Relaxed structures: Pd2Ag

In Pd2Ag, every Pd atom was replaced by Co, Cu or Pt. Each began in the structure of Pd2Ag, and the atoms and the lattice relaxed within its symmetry.

Pd2Ag (I4/mmm), relaxed in PBEsol (VASP):
{"group": "I4/mmm", "cell": {"a": 2.754, "c": 11.996}, "sites": [["Ag", "2a", 0, 0, 0], ["Pd", "4e", 0, 0, 0.3306]]}

Pd2Ag (I4/mmm), relaxed in r2SCAN (VASP):
{"group": "I4/mmm", "cell": {"a": 2.783, "c": 12.143}, "sites": [["Ag", "2a", 0, 0, 0], ["Pd", "4e", 0, 0, 0.3307]]}

Pd2Ag (I4/mmm), relaxed in rMS-RPBEl (VASP):
{"group": "I4/mmm", "cell": {"a": 2.771, "c": 12.138}, "sites": [["Ag", "2a", 0, 0, 0], ["Pd", "4e", 0, 0, 0.3303]]}

Pd2Ag (I4/mmm), relaxed in vdW-DF-cx (SIESTA):
{"group": "I4/mmm", "cell": {"a": 2.763, "c": 12.064}, "sites": [["Ag", "2a", 0, 0, 0], ["Pd", "4e", 0, 0, 0.3301]]}

Co2Ag (I4/mmm), spin-polarized, relaxed in r2SCAN (VASP) (doubtful: it relaxed to a cell whose proportions differ from the given one's by over 8%):
{"group": "I4/mmm", "cell": {"a": 2.83, "c": 9.916}, "sites": [["Ag", "2a", 0, 0, 0], ["Co", "4e", 0, 0, 0.3096]]}

Co2Ag (I4/mmm), spin-polarized, relaxed in vdW-DF-cx (SIESTA):
{"group": "I4/mmm", "cell": {"a": 2.683, "c": 10.672}, "sites": [["Ag", "2a", 0, 0, 0], ["Co", "4e", 0, 0, 0.314]]}

Cu2Ag (I4/mmm), relaxed in PBEsol (VASP):
{"group": "I4/mmm", "cell": {"a": 2.745, "c": 10.486}, "sites": [["Ag", "2a", 0, 0, 0], ["Cu", "4e", 0, 0, 0.323]]}

Cu2Ag (I4/mmm), relaxed in rMS-RPBEl (VASP):
{"group": "I4/mmm", "cell": {"a": 2.752, "c": 10.635}, "sites": [["Ag", "2a", 0, 0, 0], ["Cu", "4e", 0, 0, 0.3231]]}

Cu2Ag (I4/mmm), relaxed in vdW-DF-cx (SIESTA):
{"group": "I4/mmm", "cell": {"a": 2.769, "c": 10.454}, "sites": [["Ag", "2a", 0, 0, 0], ["Cu", "4e", 0, 0, 0.3225]]}

Pt2Ag (I4/mmm), relaxed in PBEsol (VASP):
{"group": "I4/mmm", "cell": {"a": 2.745, "c": 12.313}, "sites": [["Ag", "2a", 0, 0, 0], ["Pt", "4e", 0, 0, 0.3301]]}

Pt2Ag (I4/mmm), relaxed in rMS-RPBEl (VASP):
{"group": "I4/mmm", "cell": {"a": 2.748, "c": 12.38}, "sites": [["Ag", "2a", 0, 0, 0], ["Pt", "4e", 0, 0, 0.3292]]}

Pt2Ag (I4/mmm), relaxed in vdW-DF-cx (SIESTA):
{"group": "I4/mmm", "cell": {"a": 2.749, "c": 12.467}, "sites": [["Ag", "2a", 0, 0, 0], ["Pt", "4e", 0, 0, 0.3298]]}

Cu2Ag (I4/mmm), held on the lattice of Pd2Ag, relaxed in PBEsol (VASP):
{"group": "I4/mmm", "cell": {"a": 2.754, "c": 11.996}, "sites": [["Ag", "2a", 0, 0, 0], ["Cu", "4e", 0, 0, 0.322]]}

Cu2Ag (I4/mmm), held on the lattice of Pd2Ag, relaxed in rMS-RPBEl (VASP):
{"group": "I4/mmm", "cell": {"a": 2.771, "c": 12.138}, "sites": [["Ag", "2a", 0, 0, 0], ["Cu", "4e", 0, 0, 0.3208]]}

Cu2Ag (I4/mmm), held on the lattice of Pd2Ag, relaxed in vdW-DF-cx (SIESTA):
{"group": "I4/mmm", "cell": {"a": 2.763, "c": 12.064}, "sites": [["Ag", "2a", 0, 0, 0], ["Cu", "4e", 0, 0, 0.3224]]}
